Relaxed structures: Cu2CdSnSe4

In Cu2CdSnSe4, one Cu atom in 8 was replaced by Co, Ni or Pb. All runs used one cell of 32 atoms, in which the atoms and the lattice relaxed.

Cu2CdSnSe4 (I-42m), relaxed in vdW-DF3-opt2 (Quantum ESPRESSO):
{"group": "I-42m", "cell": {"a": 5.865, "c": 11.469}, "sites": [["Cd", "2a", 0, 0, 0], ["Cu", "4d", 0, 0.5, 0.25], ["Se", "8i", 0.2457, 0.2457, 0.3579], ["Sn", "2b", 0, 0, 0.5]]}

Cu2CdSnSe4 (I-42m), relaxed in HISS (our DFT code):
{"group": "I-42m", "cell": {"a": 5.851, "c": 11.456}, "sites": [["Cd", "2a", 0, 0, 0], ["Cu", "4d", 0, 0.5, 0.25], ["Se", "8i", 0.2416, 0.2416, 0.3638], ["Sn", "2b", 0, 0, 0.5]]}

Co substituting for Cu in Cu2CdSnSe4 (I-42m), 1 in 8, spin-polarized, relaxed in r2SCAN (our DFT code):
{"group": "I-4", "cell": {"a": 8.293, "c": 23.011}, "sites": [["Cd", "8g", 0.2473, 0.7489, 0.8744], ["Co", "2b", 0, 0, 0.5], ["Cu", "2a", 0, 0, 0], ["Cu", "2c", 0, 0.5, 0.25], ["Cu", "2d", 0, 0.5, 0.75], ["Cu", "4e", 0, 0, 0.2491], ["Cu", "4f", 0, 0.5, 0.5015], ["Se", "8g", 0.0032, 0.2495, 0.4457], ["Se", "8g", 0.0039, 0.7506, 0.696], ["Se", "8g", 0.004, 0.749, 0.1951], ["Se", "8g", 0.0047, 0.2493, 0.9455], ["Sn", "8g", 0.2484, 0.2511, 0.8744]]}

Co substituting for Cu in Cu2CdSnSe4 (I-42m), 1 in 8, spin-polarized, relaxed in PBEsol (our DFT code):
{"group": "I-4", "cell": {"a": 8.213, "c": 22.798}, "sites": [["Cd", "8g", 0.2477, 0.7478, 0.8749], ["Co", "2b", 0, 0, 0.5], ["Cu", "2a", 0, 0, 0], ["Cu", "2c", 0, 0.5, 0.25], ["Cu", "2d", 0, 0.5, 0.75], ["Cu", "4e", 0, 0, 0.2492], ["Cu", "4f", 0, 0.5, 0.5004], ["Se", "8g", 0.0005, 0.2459, 0.4478], ["Se", "8g", 0.0014, 0.749, 0.1958], ["Se", "8g", 0.0034, 0.7506, 0.6967], ["Se", "8g", 0.0036, 0.2498, 0.9464], ["Sn", "8g", 0.2493, 0.2499, 0.375]]}

Co substituting for Cu in Cu2CdSnSe4 (I-42m), 1 in 8, spin-polarized, relaxed in r2SCAN+rVV10 (our DFT code):
{"group": "I-4", "cell": {"a": 8.253, "c": 22.872}, "sites": [["Cd", "8g", 0.2472, 0.7489, 0.8745], ["Co", "2b", 0, 0, 0.5], ["Cu", "2a", 0, 0, 0], ["Cu", "2c", 0, 0.5, 0.25], ["Cu", "2d", 0, 0.5, 0.75], ["Cu", "4e", 0, 0, 0.2491], ["Cu", "4f", 0, 0.5, 0.5012], ["Se", "8g", 0.0029, 0.2494, 0.4459], ["Se", "8g", 0.0036, 0.749, 0.1953], ["Se", "8g", 0.0037, 0.7506, 0.6961], ["Se", "8g", 0.0046, 0.2493, 0.9457], ["Sn", "8g", 0.2486, 0.251, 0.8744]]}

Co substituting for Cu in Cu2CdSnSe4 (I-42m), 1 in 8, spin-polarized, relaxed in HISS (our DFT code):
{"group": "I-4", "cell": {"a": 8.318, "c": 22.943}, "sites": [["Cd", "8g", 0.2462, 0.7496, 0.874], ["Co", "2b", 0, 0, 0.5], ["Cu", "2a", 0, 0, 0], ["Cu", "2c", 0, 0.5, 0.25], ["Cu", "2d", 0, 0.5, 0.75], ["Cu", "4e", 0, 0, 0.2492], ["Cu", "4f", 0, 0.5, 0.5022], ["Se", "8g", 0.0059, 0.7506, 0.6938], ["Se", "8g", 0.0059, 0.2508, 0.4431], ["Se", "8g", 0.0067, 0.7489, 0.1931], ["Se", "8g", 0.0068, 0.2493, 0.9435], ["Sn", "8g", 0.2471, 0.2513, 0.8741]]}

Ni substituting for Cu in Cu2CdSnSe4 (I-42m), 1 in 8, spin-polarized, relaxed in PBEsol (our DFT code) (doubtful):
{"group": "I-4", "cell": {"a": 8.163, "c": 22.953}, "sites": [["Cd", "8g", 0.2492, 0.7496, 0.8756], ["Cu", "2a", 0, 0, 0], ["Cu", "2c", 0, 0.5, 0.25], ["Cu", "2d", 0, 0.5, 0.75], ["Cu", "4e", 0, 0, 0.2505], ["Cu", "4f", 0, 0.5, 0.001], ["Ni", "2b", 0, 0, 0.5], ["Se", "8g", 0.0013, 0.2431, 0.448], ["Se", "8g", 0.0015, 0.7504, 0.1962], ["Se", "8g", 0.0039, 0.7496, 0.6956], ["Se", "8g", 0.0054, 0.2503, 0.9462], ["Sn", "8g", 0.2469, 0.2516, 0.3751]]}

Ni substituting for Cu in Cu2CdSnSe4 (I-42m), 1 in 8, spin-polarized, relaxed in r2SCAN+rVV10 (our DFT code):
{"group": "I-4", "cell": {"a": 8.271, "c": 22.587}, "sites": [["Cd", "8g", 0.2482, 0.249, 0.6248], ["Cu", "2a", 0, 0, 0], ["Cu", "2c", 0, 0.5, 0.25], ["Cu", "2d", 0, 0.5, 0.75], ["Cu", "4e", 0, 0, 0.2492], ["Cu", "4f", 0, 0.5, 0.5008], ["Ni", "2b", 0, 0, 0.5], ["Se", "8g", 0.0046, 0.2491, 0.4474], ["Se", "8g", 0.005, 0.749, 0.1949], ["Se", "8g", 0.005, 0.2495, 0.9454], ["Se", "8g", 0.0066, 0.7506, 0.6956], ["Sn", "8g", 0.2489, 0.2501, 0.3757]]}

Pb substituting for Cu in Cu2CdSnSe4 (I-42m), 1 in 8, relaxed in r2SCAN (our DFT code):
{"group": "I-4", "cell": {"a": 8.4, "c": 23.408}, "sites": [["Cd", "8g", 0.2384, 0.7538, 0.8698], ["Cu", "2a", 0, 0, 0], ["Cu", "2c", 0, 0.5, 0.25], ["Cu", "2d", 0, 0.5, 0.75], ["Cu", "4e", 0, 0, 0.2543], ["Cu", "4f", 0, 0.5, 0.5057], ["Pb", "2b", 0, 0, 0.5], ["Se", "8g", 0.0026, 0.2473, 0.9448], ["Se", "8g", 0.0036, 0.289, 0.4326], ["Se", "8g", 0.0042, 0.7549, 0.2001], ["Se", "8g", 0.0052, 0.7473, 0.6954], ["Sn", "8g", 0.2396, 0.2438, 0.8707]]}

Pb substituting for Cu in Cu2CdSnSe4 (I-42m), 1 in 8, relaxed in PBEsol (our DFT code):
{"group": "I-4", "cell": {"a": 8.329, "c": 23.229}, "sites": [["Cd", "8g", 0.2385, 0.7537, 0.8701], ["Cu", "2a", 0, 0, 0], ["Cu", "2c", 0, 0.5, 0.25], ["Cu", "2d", 0, 0.5, 0.75], ["Cu", "4e", 0, 0, 0.2544], ["Cu", "4f", 0, 0.5, 0.5063], ["Pb", "2b", 0, 0, 0.5], ["Se", "8g", 0.0009, 0.2467, 0.9456], ["Se", "8g", 0.0019, 0.2911, 0.4333], ["Se", "8g", 0.0023, 0.7547, 0.2009], ["Se", "8g", 0.003, 0.7472, 0.6963], ["Sn", "8g", 0.2395, 0.244, 0.8706]]}

Pb substituting for Cu in Cu2CdSnSe4 (I-42m), 1 in 8, relaxed in vdW-DF3-opt2 (Quantum ESPRESSO):
{"group": "I-4", "cell": {"a": 8.409, "c": 23.406}, "sites": [["Cd", "8g", 0.2391, 0.7536, 0.87], ["Cu", "2a", 0, 0, 0], ["Cu", "2c", 0, 0.5, 0.25], ["Cu", "2d", 0, 0.5, 0.75], ["Cu", "4e", 0, 0, 0.2543], ["Cu", "4f", 0, 0.5, 0.5071], ["Pb", "2b", 0, 0, 0.5], ["Se", "8g", 0.0008, 0.2464, 0.9456], ["Se", "8g", 0.0023, 0.2908, 0.4335], ["Se", "8g", 0.0028, 0.7546, 0.2008], ["Se", "8g", 0.0034, 0.7473, 0.6963], ["Sn", "8g", 0.2397, 0.2442, 0.8708]]}

Pb substituting for Cu in Cu2CdSnSe4 (I-42m), 1 in 8, relaxed in r2SCAN+rVV10 (our DFT code):
{"group": "I-4", "cell": {"a": 8.359, "c": 23.258}, "sites": [["Cd", "8g", 0.2379, 0.7538, 0.8697], ["Cu", "2a", 0, 0, 0], ["Cu", "2c", 0, 0.5, 0.25], ["Cu", "2d", 0, 0.5, 0.75], ["Cu", "4e", 0, 0, 0.2547], ["Cu", "4f", 0, 0.5, 0.5059], ["Pb", "2b", 0, 0, 0.5], ["Se", "8g", 0.0023, 0.2471, 0.9451], ["Se", "8g", 0.003, 0.2896, 0.4326], ["Se", "8g", 0.0039, 0.7551, 0.2004], ["Se", "8g", 0.0053, 0.7471, 0.6954], ["Sn", "8g", 0.2394, 0.2435, 0.8708]]}
